Relaxed structures: TiSn2S6

In TiSn2S6, one Sn atom in 6 was replaced by Al or Bi. All runs used one cell of 27 atoms, in which the atoms and the lattice relaxed.

TiSn2S6 (C2/m), relaxed in PBE+D3(BJ) (GPAW):
{"group": "C2/m", "cell": {"a": 13.112, "b": 3.57, "c": 8.367, "beta": 103.07}, "sites": [["S", "4i", 0.0317, 0.5, 0.3159], ["S", "4i", 0.1357, 0, 0.033], ["S", "4i", 0.1898, 0, 0.6254], ["Sn", "4i", 0.1646, 0.5, 0.8302], ["Ti", "2c", 0, 0, 0.5]]}

TiSn2S6 (C2/m), relaxed in r2SCAN+rVV10 (VASP):
{"group": "C2/m", "cell": {"a": 13.426, "b": 3.577, "c": 8.524, "beta": 104.87}, "sites": [["S", "4i", 0.0281, 0.5, 0.3184], ["S", "4i", 0.1391, 0, 0.0288], ["S", "4i", 0.1874, 0, 0.6309], ["Sn", "4i", 0.1649, 0.5, 0.8306], ["Ti", "2c", 0, 0, 0.5]]}

TiSn2S6 (C2/m), relaxed in LDA (CP2K):
{"group": "C2/m", "cell": {"a": 12.832, "b": 3.537, "c": 8.203, "beta": 101.86}, "sites": [["S", "4i", 0.0334, 0.5, 0.3148], ["S", "4i", 0.1345, 0, 0.0353], ["S", "4i", 0.1902, 0, 0.6225], ["Sn", "4i", 0.1641, 0.5, 0.8302], ["Ti", "2c", 0, 0, 0.5]]}

Al substituting for Sn in TiSn2S6 (C2/m), 1 in 6, relaxed in PBE+D3(BJ) (GPAW):
27
Lattice="-2.0418 0 7.9778 6.3929 -5.3358 0.3118 6.3929 5.3358 0.3118" pbc="T T T"
S 1.603 0 0.368
S 8.039 -1.678 0.6
S 8.039 1.678 0.6
Sn 3.9 0 1.564
Sn 10.294 -1.766 1.837
Sn 10.294 1.766 1.837
S 6.187 -3.541 2.829
S 6.158 0 2.83
S 6.187 3.541 2.829
S 3.195 -1.794 3.207
S 3.195 1.794 3.207
S 9.566 0 3.524
Ti -0.976 0 3.918
Ti 5.436 -1.747 4.378
Ti 5.436 1.747 4.378
S 1.172 0 5.109
S 7.568 -1.679 5.476
S 7.568 1.679 5.476
S 4.556 -3.563 5.741
S 4.556 3.563 5.741
S 4.651 0 5.83
Sn 6.778 -3.522 7.049
Sn 6.778 3.522 7.049
Al 6.825 0 7.058
S 2.704 -1.771 7.911
S 2.704 1.771 7.911
S 9.023 0 8.176

Al substituting for Sn in TiSn2S6 (C2/m), 1 in 6, relaxed in LDA (CP2K):
27
Lattice="-1.9577 0 7.8535 6.2912 -5.2861 0.3483 6.2912 5.2861 0.3483" pbc="T T T"
S 1.567 0 0.383
S 7.903 -1.663 0.654
S 7.903 1.663 0.654
Sn 3.848 0 1.568
Sn 10.142 -1.751 1.882
Sn 10.142 1.751 1.882
S 6.127 -3.508 2.831
S 6.086 0 2.824
S 6.127 3.508 2.831
S 3.161 -1.775 3.2
S 3.161 1.775 3.2
S 9.424 0 3.552
Ti -0.94 0 3.85
Ti 5.377 -1.729 4.356
Ti 5.377 1.729 4.356
S 1.186 0 5.026
S 7.489 -1.663 5.427
S 7.489 1.663 5.427
S 4.5 -3.528 5.694
S 4.5 3.528 5.694
S 4.597 0 5.783
Sn 6.707 -3.489 6.988
Al 6.759 0 6.999
Sn 6.707 3.489 6.988
S 2.72 -1.756 7.805
S 2.72 1.756 7.805
S 8.945 0 8.116

Bi substituting for Sn in TiSn2S6 (C2/m), 1 in 6, relaxed in PBE+D3(BJ) (GPAW):
27
Lattice="-2.0038 0 8.1644 6.3994 -5.4059 0.3494 6.3994 5.4059 0.3494" pbc="T T T"
S 1.666 0 0.394
S 8.033 -1.936 0.843
S 8.033 1.936 0.843
Sn 3.969 -3.591 1.616
Sn 3.995 0 1.602
Sn 3.969 3.591 1.616
S 6.248 0 2.931
S 6.152 -3.63 2.954
S 6.152 3.63 2.954
S 3.246 -1.797 3.257
S 3.246 1.797 3.257
S 9.573 0 3.645
Ti 5.461 -1.782 4.426
Ti 5.461 1.782 4.426
Ti 11.691 0 4.81
S 1.147 0 5.243
S 7.586 -1.915 5.489
S 7.586 1.915 5.489
S 4.494 0 5.752
S 4.605 -3.588 5.92
S 4.605 3.588 5.92
Sn 0.449 -1.785 6.921
Sn 0.449 1.785 6.921
Bi 6.761 0 7.274
S 2.777 -1.797 8.114
S 2.777 1.797 8.114
S 9.204 0 8.571

Bi substituting for Sn in TiSn2S6 (C2/m), 1 in 6, relaxed in r2SCAN+rVV10 (VASP):
27
Lattice="-2.3248 0 8.2489 6.6875 -5.3992 0.1721 6.6875 5.3992 0.1721" pbc="T T T"
S 1.796 0 0.291
S 8.468 -1.912 0.552
S 8.468 1.912 0.552
Sn 4.106 -3.585 1.529
Sn 4.101 0 1.503
Sn 4.106 3.585 1.529
S 6.311 -3.631 2.819
S 6.367 0 2.777
S 6.311 3.631 2.819
S 3.344 -1.786 3.147
S 3.344 1.786 3.147
S 9.989 0 3.332
Ti 5.582 -1.808 4.229
Ti 5.582 1.808 4.229
Ti 12.097 0 4.558
S 1.011 0 5.271
S 7.728 -1.89 5.369
S 7.728 1.89 5.369
S 4.663 0 5.657
S 4.72 -3.579 5.794
S 4.72 3.579 5.794
Sn 0.283 -1.775 6.917
Sn 0.283 1.775 6.917
Bi 6.895 0 7.089
S 2.585 -1.797 8.131
S 2.585 1.797 8.131
S 9.315 0 8.385

Bi substituting for Sn in TiSn2S6 (C2/m), 1 in 6, relaxed in LDA (CP2K):
27
Lattice="-1.9057 0 8.0599 6.2716 -5.355 0.3904 6.2716 5.355 0.3904" pbc="T T T"
S 1.62 0 0.414
S 7.865 -1.918 0.904
S 7.865 1.918 0.904
Sn 3.911 -3.558 1.627
Sn 3.932 0 1.612
Sn 3.911 3.558 1.627
S 6.162 0 2.944
S 6.063 -3.594 2.965
S 6.063 3.594 2.965
S 3.198 -1.783 3.259
S 3.198 1.783 3.259
S 9.387 0 3.695
Ti 5.376 -1.76 4.421
Ti 5.376 1.76 4.421
Ti 11.474 0 4.834
S 1.162 0 5.179
S 7.48 -1.907 5.448
S 7.48 1.907 5.448
S 4.411 0 5.717
S 4.532 -3.553 5.892
S 4.532 3.553 5.892
Sn 0.484 -1.769 6.848
Sn 0.484 1.769 6.848
Bi 6.672 0 7.235
S 2.798 -1.782 8.032
S 2.798 1.782 8.032
S 9.099 0 8.534
